Relaxed structures: W3Si2

Biaxial strain was applied to W3Si2 in the (001) plane. Positive strain is tensile. The atoms and the rest of the lattice relaxed, so that the only stress is the imposed one.

W3Si2 (P4/mbm), unstable to distortion according to a learned potential, relaxed in r2SCAN+SOC:
{"group": "P4/mbm", "cell": {"a": 6.563, "c": 3.313}, "sites": [["Si", "4g", 0.1333, 0.3667, 0], ["W", "2a", 0, 0, 0], ["W", "4h", 0.1608, 0.6608, 0.5]]}

W3Si2 (P4/mbm), unstable to distortion according to a learned potential, relaxed in HISS+SOC:
{"group": "P4/mbm", "cell": {"a": 6.501, "c": 3.32}, "sites": [["Si", "4g", 0.1333, 0.3667, 0], ["W", "2a", 0, 0, 0], ["W", "4h", 0.1612, 0.6612, 0.5]]}

W3Si2 (P4/mbm), -2% biaxial strain in the (001) plane, relaxed in r2SCAN:
{"group": "P4/mbm", "cell": {"a": 6.432, "c": 3.401}, "sites": [["Si", "4g", 0.1326, 0.3674, 0], ["W", "2a", 0, 0, 0], ["W", "4h", 0.1626, 0.6626, 0.5]]}

W3Si2 (P4/mbm), -2% biaxial strain in the (001) plane, relaxed in PBEsol:
{"group": "P4/mbm", "cell": {"a": 6.441, "c": 3.37}, "sites": [["Si", "4g", 0.1332, 0.3668, 0], ["W", "2a", 0, 0, 0], ["W", "4h", 0.1619, 0.6619, 0.5]]}

W3Si2 (P4/mbm), -2% biaxial strain in the (001) plane, relaxed in r2SCAN+SOC:
{"group": "P4/mbm", "cell": {"a": 6.431, "c": 3.403}, "sites": [["Si", "4g", 0.1328, 0.3672, 0], ["W", "2a", 0, 0, 0], ["W", "4h", 0.1626, 0.6626, 0.5]]}

W3Si2 (P4/mbm), -2% biaxial strain in the (001) plane, relaxed in HSE06:
{"group": "P4/mbm", "cell": {"a": 6.412, "c": 3.402}, "sites": [["Si", "4g", 0.1331, 0.3669, 0], ["W", "2a", 0, 0, 0], ["W", "4h", 0.1624, 0.6624, 0.5]]}

W3Si2 (P4/mbm), -2% biaxial strain in the (001) plane, relaxed in HISS+SOC:
{"group": "P4/mbm", "cell": {"a": 6.372, "c": 3.406}, "sites": [["Si", "4g", 0.1329, 0.3671, 0], ["W", "2a", 0, 0, 0], ["W", "4h", 0.1628, 0.6628, 0.5]]}

W3Si2 (P4/mbm), -1% biaxial strain in the (001) plane, relaxed in r2SCAN:
{"group": "P4/mbm", "cell": {"a": 6.498, "c": 3.354}, "sites": [["Si", "4g", 0.1328, 0.3672, 0], ["W", "2a", 0, 0, 0], ["W", "4h", 0.1618, 0.6618, 0.5]]}

W3Si2 (P4/mbm), -1% biaxial strain in the (001) plane, relaxed in PBEsol:
{"group": "P4/mbm", "cell": {"a": 6.507, "c": 3.326}, "sites": [["Si", "4g", 0.1335, 0.3665, 0], ["W", "2a", 0, 0, 0], ["W", "4h", 0.1611, 0.6611, 0.5]]}

W3Si2 (P4/mbm), -1% biaxial strain in the (001) plane, relaxed in r2SCAN+SOC:
{"group": "P4/mbm", "cell": {"a": 6.497, "c": 3.354}, "sites": [["Si", "4g", 0.1329, 0.3671, 0], ["W", "2a", 0, 0, 0], ["W", "4h", 0.1617, 0.6617, 0.5]]}

W3Si2 (P4/mbm), -1% biaxial strain in the (001) plane, relaxed in HSE06:
{"group": "P4/mbm", "cell": {"a": 6.478, "c": 3.353}, "sites": [["Si", "4g", 0.1333, 0.3667, 0], ["W", "2a", 0, 0, 0], ["W", "4h", 0.1615, 0.6615, 0.5]]}

W3Si2 (P4/mbm), -1% biaxial strain in the (001) plane, relaxed in HISS+SOC:
{"group": "P4/mbm", "cell": {"a": 6.437, "c": 3.361}, "sites": [["Si", "4g", 0.133, 0.367, 0], ["W", "2a", 0, 0, 0], ["W", "4h", 0.162, 0.662, 0.5]]}

W3Si2 (P4/mbm), +1% biaxial strain in the (001) plane, relaxed in r2SCAN:
{"group": "P4/mbm", "cell": {"a": 6.629, "c": 3.275}, "sites": [["Si", "4g", 0.1336, 0.3664, 0], ["W", "2a", 0, 0, 0], ["W", "4h", 0.1601, 0.6601, 0.5]]}

W3Si2 (P4/mbm), +1% biaxial strain in the (001) plane, relaxed in PBEsol:
{"group": "P4/mbm", "cell": {"a": 6.638, "c": 3.242}, "sites": [["Si", "4g", 0.1347, 0.3653, 0], ["W", "2a", 0, 0, 0], ["W", "4h", 0.1593, 0.6593, 0.5]]}

W3Si2 (P4/mbm), +1% biaxial strain in the (001) plane, relaxed in r2SCAN+SOC:
{"group": "P4/mbm", "cell": {"a": 6.628, "c": 3.274}, "sites": [["Si", "4g", 0.1338, 0.3662, 0], ["W", "2a", 0, 0, 0], ["W", "4h", 0.1599, 0.6599, 0.5]]}

W3Si2 (P4/mbm), +1% biaxial strain in the (001) plane, relaxed in HSE06:
{"group": "P4/mbm", "cell": {"a": 6.609, "c": 3.276}, "sites": [["Si", "4g", 0.1342, 0.3658, 0], ["W", "2a", 0, 0, 0], ["W", "4h", 0.1597, 0.6597, 0.5]]}

W3Si2 (P4/mbm), +1% biaxial strain in the (001) plane, relaxed in HISS+SOC:
{"group": "P4/mbm", "cell": {"a": 6.567, "c": 3.279}, "sites": [["Si", "4g", 0.1337, 0.3663, 0], ["W", "2a", 0, 0, 0], ["W", "4h", 0.1601, 0.6601, 0.5]]}

W3Si2 (P4/mbm), +2% biaxial strain in the (001) plane, relaxed in r2SCAN:
{"group": "P4/mbm", "cell": {"a": 6.695, "c": 3.236}, "sites": [["Si", "4g", 0.1342, 0.3658, 0], ["W", "2a", 0, 0, 0], ["W", "4h", 0.1593, 0.6593, 0.5]]}

W3Si2 (P4/mbm), +2% biaxial strain in the (001) plane, relaxed in PBEsol:
{"group": "P4/mbm", "cell": {"a": 6.704, "c": 3.201}, "sites": [["Si", "4g", 0.1355, 0.3645, 0], ["W", "2a", 0, 0, 0], ["W", "4h", 0.1583, 0.6583, 0.5]]}

W3Si2 (P4/mbm), +2% biaxial strain in the (001) plane, relaxed in r2SCAN+SOC:
{"group": "P4/mbm", "cell": {"a": 6.693, "c": 3.234}, "sites": [["Si", "4g", 0.1345, 0.3655, 0], ["W", "2a", 0, 0, 0], ["W", "4h", 0.1589, 0.6589, 0.5]]}

W3Si2 (P4/mbm), +2% biaxial strain in the (001) plane, relaxed in HSE06:
{"group": "P4/mbm", "cell": {"a": 6.674, "c": 3.237}, "sites": [["Si", "4g", 0.1348, 0.3652, 0], ["W", "2a", 0, 0, 0], ["W", "4h", 0.1587, 0.6587, 0.5]]}

W3Si2 (P4/mbm), +2% biaxial strain in the (001) plane, relaxed in HISS+SOC:
{"group": "P4/mbm", "cell": {"a": 6.632, "c": 3.243}, "sites": [["Si", "4g", 0.1343, 0.3657, 0], ["W", "2a", 0, 0, 0], ["W", "4h", 0.1591, 0.6591, 0.5]]}

W3Si2 (P4/mbm), +2% biaxial strain in the (001) plane, other dimensions held, relaxed in r2SCAN:
{"group": "P4/mbm", "cell": {"a": 6.695, "c": 3.314}, "sites": [["Si", "4g", 0.1342, 0.3658, 0], ["W", "2a", 0, 0, 0], ["W", "4h", 0.1592, 0.6592, 0.5]]}

W3Si2 (P4/mbm), +2% biaxial strain in the (001) plane, other dimensions held, relaxed in PBEsol:
{"group": "P4/mbm", "cell": {"a": 6.704, "c": 3.284}, "sites": [["Si", "4g", 0.1354, 0.3646, 0], ["W", "2a", 0, 0, 0], ["W", "4h", 0.1582, 0.6582, 0.5]]}

W3Si2 (P4/mbm), +2% biaxial strain in the (001) plane, other dimensions held, relaxed in r2SCAN+SOC:
{"group": "P4/mbm", "cell": {"a": 6.693, "c": 3.314}, "sites": [["Si", "4g", 0.1345, 0.3655, 0], ["W", "2a", 0, 0, 0], ["W", "4h", 0.1589, 0.6589, 0.5]]}

W3Si2 (P4/mbm), +2% biaxial strain in the (001) plane, other dimensions held, relaxed in HSE06:
{"group": "P4/mbm", "cell": {"a": 6.674, "c": 3.315}, "sites": [["Si", "4g", 0.1348, 0.3652, 0], ["W", "2a", 0, 0, 0], ["W", "4h", 0.1587, 0.6587, 0.5]]}

W3Si2 (P4/mbm), +2% biaxial strain in the (001) plane, other dimensions held, relaxed in HISS+SOC:
{"group": "P4/mbm", "cell": {"a": 6.632, "c": 3.319}, "sites": [["Si", "4g", 0.1343, 0.3657, 0], ["W", "2a", 0, 0, 0], ["W", "4h", 0.1591, 0.6591, 0.5]]}
